Relaxed structures: In4NP2As

In In4NP2As, a fraction x of the P atoms was replaced by Sb. Every composition used one cell of 8 atoms with 2 of these sites, and the atoms and the lattice relaxed.

In4NP2As (Cm), relaxed in mBEEF (VASP):
{"group": "Cm", "cell": {"a": 13.476, "b": 4.055, "c": 7.021, "beta": 100.41}, "sites": [["As", "2a", 0.4395, 0.5, 0.3241], ["In", "2a", 0.0253, 0.5, 0.5114], ["In", "2a", 0.2408, 0.5, 0.2804], ["In", "2a", 0.2412, 0, 0.7184], ["In", "2a", 0.4939, 0.5, 0.9932], ["N", "2a", 0.1904, 0.5, 0.5655], ["P", "2a", 0.1854, 0, 0.0605], ["P", "2a", 0.4335, 0, 0.7963]]}

In4NP2As (Cm), relaxed in HSE06 (our DFT code):
{"group": "Cm", "cell": {"a": 13.445, "b": 4.039, "c": 7.004, "beta": 100.44}, "sites": [["As", "2a", 0.4394, 0.5, 0.3255], ["In", "2a", 0.0266, 0.5, 0.5134], ["In", "2a", 0.2402, 0.5, 0.2809], ["In", "2a", 0.2408, 0, 0.7162], ["In", "2a", 0.4936, 0.5, 0.9939], ["N", "2a", 0.1908, 0.5, 0.5652], ["P", "2a", 0.1855, 0, 0.0592], ["P", "2a", 0.433, 0, 0.7957]]}

In4NP2As (Cm), relaxed in PBE0 (our DFT code):
{"group": "Cm", "cell": {"a": 13.438, "b": 4.032, "c": 7.003, "beta": 100.41}, "sites": [["As", "2a", 0.4393, 0.5, 0.3253], ["In", "2a", 0.0266, 0.5, 0.5138], ["In", "2a", 0.2402, 0.5, 0.2808], ["In", "2a", 0.2407, 0, 0.7161], ["In", "2a", 0.4938, 0.5, 0.9941], ["N", "2a", 0.1908, 0.5, 0.5652], ["P", "2a", 0.1856, 0, 0.059], ["P", "2a", 0.4329, 0, 0.7957]]}

In4NP2As (Cm), relaxed in LDA (CP2K):
{"group": "Cm", "cell": {"a": 13.334, "b": 3.997, "c": 6.949, "beta": 100.42}, "sites": [["As", "2a", 0.4388, 0.5, 0.3254], ["In", "2a", 0.0266, 0.5, 0.5138], ["In", "2a", 0.2399, 0.5, 0.2803], ["In", "2a", 0.2407, 0, 0.7158], ["In", "2a", 0.4938, 0.5, 0.9943], ["N", "2a", 0.1914, 0.5, 0.5663], ["P", "2a", 0.1857, 0, 0.0585], ["P", "2a", 0.4331, 0, 0.7955]]}

In4NSbPAs (Cm), relaxed in PBEsol (our DFT code):
{"group": "Cm", "cell": {"a": 13.662, "b": 4.104, "c": 7.248, "beta": 100.37}, "sites": [["As", "2a", 0.0565, 0, 0.6714], ["In", "2a", 0.022, 0, 0.0129], ["In", "2a", 0.2507, 0, 0.6901], ["In", "2a", 0.2583, 0.5, 0.3016], ["In", "2a", 0.4704, 0, 0.4864], ["N", "2a", 0.3085, 0, 0.43], ["P", "2a", 0.0686, 0.5, 0.2145], ["Sb", "2a", 0.3149, 0.5, 0.9432]]}

In4NSbPAs (Cm), relaxed in mBEEF (VASP):
{"group": "Cm", "cell": {"a": 13.731, "b": 4.154, "c": 7.247, "beta": 100.45}, "sites": [["As", "2a", 0.0564, 0, 0.67], ["In", "2a", 0.0208, 0, 0.0115], ["In", "2a", 0.2516, 0, 0.6963], ["In", "2a", 0.2578, 0.5, 0.2989], ["In", "2a", 0.4711, 0, 0.4872], ["N", "2a", 0.3087, 0, 0.4329], ["P", "2a", 0.0682, 0.5, 0.2113], ["Sb", "2a", 0.3153, 0.5, 0.942]]}

In4NSbPAs (Cm), relaxed in HSE06 (our DFT code):
{"group": "Cm", "cell": {"a": 13.705, "b": 4.147, "c": 7.225, "beta": 100.71}, "sites": [["As", "2a", 0.0561, 0, 0.6703], ["In", "2a", 0.0218, 0, 0.0132], ["In", "2a", 0.2511, 0, 0.6927], ["In", "2a", 0.2579, 0.5, 0.299], ["In", "2a", 0.4705, 0, 0.4877], ["N", "2a", 0.3087, 0, 0.4315], ["P", "2a", 0.0686, 0.5, 0.214], ["Sb", "2a", 0.3153, 0.5, 0.9415]]}

In4NSbPAs (Cm), relaxed in PBE0 (our DFT code):
{"group": "Cm", "cell": {"a": 13.699, "b": 4.155, "c": 7.204, "beta": 100.88}, "sites": [["As", "2a", 0.056, 0, 0.6699], ["In", "2a", 0.0219, 0, 0.0135], ["In", "2a", 0.2512, 0, 0.6935], ["In", "2a", 0.2577, 0.5, 0.298], ["In", "2a", 0.4704, 0, 0.4881], ["N", "2a", 0.3085, 0, 0.4313], ["P", "2a", 0.0686, 0.5, 0.2145], ["Sb", "2a", 0.3156, 0.5, 0.9411]]}

In4NSbPAs (Cm), relaxed in LDA (CP2K):
{"group": "Cm", "cell": {"a": 13.58, "b": 4.083, "c": 7.193, "beta": 100.43}, "sites": [["As", "2a", 0.0567, 0, 0.671], ["In", "2a", 0.0216, 0, 0.0124], ["In", "2a", 0.2509, 0, 0.6918], ["In", "2a", 0.2581, 0.5, 0.3011], ["In", "2a", 0.4708, 0, 0.4865], ["N", "2a", 0.3085, 0, 0.4301], ["P", "2a", 0.0685, 0.5, 0.2139], ["Sb", "2a", 0.315, 0.5, 0.9433]]}

In4NSb2As (Cm), relaxed in PBEsol (our DFT code):
{"group": "Cm", "cell": {"a": 14.038, "b": 4.207, "c": 7.476, "beta": 100.35}, "sites": [["As", "2a", 0.058, 0, 0.6605], ["In", "2a", 0.0127, 0, 0.9787], ["In", "2a", 0.251, 0, 0.6956], ["In", "2a", 0.2704, 0.5, 0.3141], ["In", "2a", 0.4674, 0, 0.5023], ["N", "2a", 0.311, 0, 0.4448], ["Sb", "2a", 0.0682, 0.5, 0.2116], ["Sb", "2a", 0.3113, 0.5, 0.9424]]}

In4NSb2As (Cm), relaxed in HSE06 (our DFT code):
{"group": "Cm", "cell": {"a": 14.084, "b": 4.262, "c": 7.45, "beta": 100.82}, "sites": [["As", "2a", 0.057, 0, 0.6622], ["In", "2a", 0.0141, 0, 0.9832], ["In", "2a", 0.2506, 0, 0.6954], ["In", "2a", 0.2694, 0.5, 0.3088], ["In", "2a", 0.4676, 0, 0.5049], ["N", "2a", 0.3114, 0, 0.4446], ["Sb", "2a", 0.0677, 0.5, 0.2127], ["Sb", "2a", 0.3123, 0.5, 0.9381]]}

In4NSb2As (Cm), relaxed in LDA (CP2K):
{"group": "Cm", "cell": {"a": 13.946, "b": 4.185, "c": 7.412, "beta": 100.38}, "sites": [["As", "2a", 0.0579, 0, 0.6609], ["In", "2a", 0.0125, 0, 0.9798], ["In", "2a", 0.2509, 0, 0.6968], ["In", "2a", 0.2702, 0.5, 0.313], ["In", "2a", 0.4679, 0, 0.502], ["N", "2a", 0.3109, 0, 0.4444], ["Sb", "2a", 0.0683, 0.5, 0.2113], ["Sb", "2a", 0.3114, 0.5, 0.9419]]}
